Relaxed structures: Be2TaVB2

In Be2TaVB2, every B atom was replaced by C, P or Ga. Each began in the structure of Be2TaVB2, and the atoms and the lattice relaxed within its symmetry.

Be2TaVC2 (P-6m2), held on the lattice of Be2TaVB2, relaxed in PBEsol (VASP):
{"group": "P-6m2", "cell": {"a": 3.203, "c": 6.151}, "sites": [["Be", "2i", "2/3", "1/3", 0.2301], ["C", "2h", "1/3", "2/3", 0.2484], ["Ta", "1b", 0, 0, 0.5], ["V", "1a", 0, 0, 0]]}
